Pd2AlPb (P21/c)

This crystal was built from PdSn (Pnma) by making a 2 + 2 superlattice of Sn and Al (010) planes, then replacing Sn by Pb.

The geometry is from r2SCAN (our DFT code, 500 eV cutoff) under symmetry constraints. Values from the hybrid HSE06 (our DFT code) and PBEsol (our DFT code) follow a separate relaxation.

Computing times, on virtual CPUs of a shared AMD EPYC server
Method | k-points | One run
r2SCAN (our DFT code) | 6×5×5 | 83 s on 2 CPUs
r2SCAN (VASP) | 6×5×5 | not given
PBEsol (our DFT code) | 6×5×5 | 1.9 min on 1 CPU
r2SCAN+SOC (our DFT code) | 6×5×5 | 2 min on 6 CPUs
HISS+SOC (our DFT code) | 6×5×5 | 8.6 min on 16 CPUs
HSE06 (our DFT code) | 6×5×5 | 81 s on 12 CPUs
One run is the wall time to compute the 16-atom cell from scratch, at fixed geometry with those k-points, plus any analysis of its bands, orbitals and charges, which differs between methods.

HSE06 tends to make a metal's bands too wide and its moments too large, so a GGA is often nearer to measurement. The density of states is a broadened average over interpolated bands, and can be 20% or more from the value at the Fermi level itself.

The crystal is monoclinic (P21/c). Its primitive cell in POSCAR format:
Pd2AlPb
1.0
0 -6.0526 0.0239
-6.6185 0 0
0 0.0281 -7.3278
Pd Al Pb
8 4 4
Direct
0.4951 0.3044 0.8413
0.4858 0.2986 0.4392
0.5049 0.6956 0.6587
0.5142 0.7014 0.0608
0.0049 0.8044 0.6587
0.0142 0.7986 0.0608
0.9951 0.1956 0.8413
0.9858 0.2014 0.4392
0.3129 0.9488 0.8573
0.6871 0.0512 0.6427
0.1871 0.4488 0.6427
0.8129 0.5512 0.8573
0.2913 0.8989 0.3658
0.7087 0.1011 0.1342
0.2087 0.3989 0.1342
0.7913 0.6011 0.3658

Formation energy (eV/atom): r2SCAN gives −0.524, HSE06 gives −0.663, PBEsol gives −0.508
Volume per atom (Å³): r2SCAN gives 18.35, HSE06 gives 18.24, PBEsol gives 17.96
Bulk modulus (GPa): PBEsol gives 114
Density of states within 0.4 eV of E_F (states/eV per atom): r2SCAN gives 0.32, HSE06 gives 0.28, PBEsol gives 0.33
Shear modulus (GPa): PBEsol gives 39
Debye temperature from elasticity (K): PBEsol gives 247

It has no band gap in r2SCAN. It has none in HISS+SOC or HSE06 either.

At 0 K, PBEsol finds no imaginary vibration at the zone centre.